Sc2Co3In (P63/mmc)

Sc2Co3In was built from Sc2Co3Ga (P63/mmc) by replacing Ga by In.

How was it computed?
The geometry is from PBEsol (our DFT code, 420 eV cutoff) under symmetry constraints. Values from the hybrid HSE06 (our DFT code) and the machine-learned potential PET-OMat-S follow a separate relaxation.

Computing times, on virtual CPUs of a shared AMD EPYC server
Method | k-points | One run
PBEsol (our DFT code) | 7×7×4 | 72 s on 1 CPU
r2SCAN (our DFT code) | 7×7×4 | 65 s on 1 CPU
HSE06 (our DFT code) | 7×7×4 | 70 s on 16 CPUs
PET-OMat-S | n/a | under 1 s on 1 CPU
PBEsol+DMFT (w2dynamics) | 8×8×4 | not given
One run is the wall time to compute the 12-atom cell from scratch, at fixed geometry with those k-points, plus any analysis of its bands, orbitals and charges, which differs between methods. DMFT's k-points and times are for primitive cells, which can have fewer atoms, and one run covers its bands and all the iterations of its loop.

HSE06 tends to make a metal's bands too wide and its moments too large, so a GGA is often nearer to measurement. Bulk Sc2Co3In was computed with parallel spins. At its relaxed geometry under PBEsol, the lower of two antiparallel starts ends within 15 meV per magnetic atom, so the true order is left open.

Where are the atoms?
The crystal is hexagonal (P63/mmc). Its primitive cell in extended XYZ format, in Å:
12
Lattice="5.0757 0 0 -2.5378 4.3957 0 0 0 8.0681" pbc="T T T"
Sc 0 2.93 0.562
Sc 2.538 1.465 7.506
Sc 2.538 1.465 4.596
Sc 0 2.93 3.472
Co 2.538 2.795 2.017
Co 0 1.6 6.051
Co -1.152 3.596 6.051
Co 3.69 0.8 2.017
Co 1.386 0.8 2.017
Co 1.152 3.596 6.051
In 0 0 0
In 0 0 4.034

What does the calculation predict?
Property | PBEsol | HSE06 | PET-OMat-S
Formation energy (eV/atom) | −0.276 | n/a | −0.250
Spin moment per atom (μB) | 0.34 | 0.66 | n/a
Volume per atom (Å³) | 15.00 | n/a | 15.65
Bulk modulus (GPa) | 126 | n/a | 113

It has no band gap in PBEsol, and the states at the Fermi level are mainly Co d. It has none in HSE06 either. With 9×9×5 k-points in place of 7×7×4, PBEsol gives a spin moment per atom of 0.30 μB. Local-orbital LDA in the program SIESTA disagrees on the spin moment per atom, giving 0.17 μB. The hybrid HISS in our DFT code has no result, as it relaxes the crystal to another structure. Dynamical mean-field theory (PBEsol+DMFT in w2dynamics; U = 7.3 eV and J = 0.88 eV on Co d) describes the paramagnet at 600 K. Such results depend on U and J. The paramagnet is a Fermi liquid. It has a mass enhancement of 1.6 and no large unscreened d moment.

What is known of its stability?
At 0 K, PBEsol finds no imaginary vibration at the zone centre.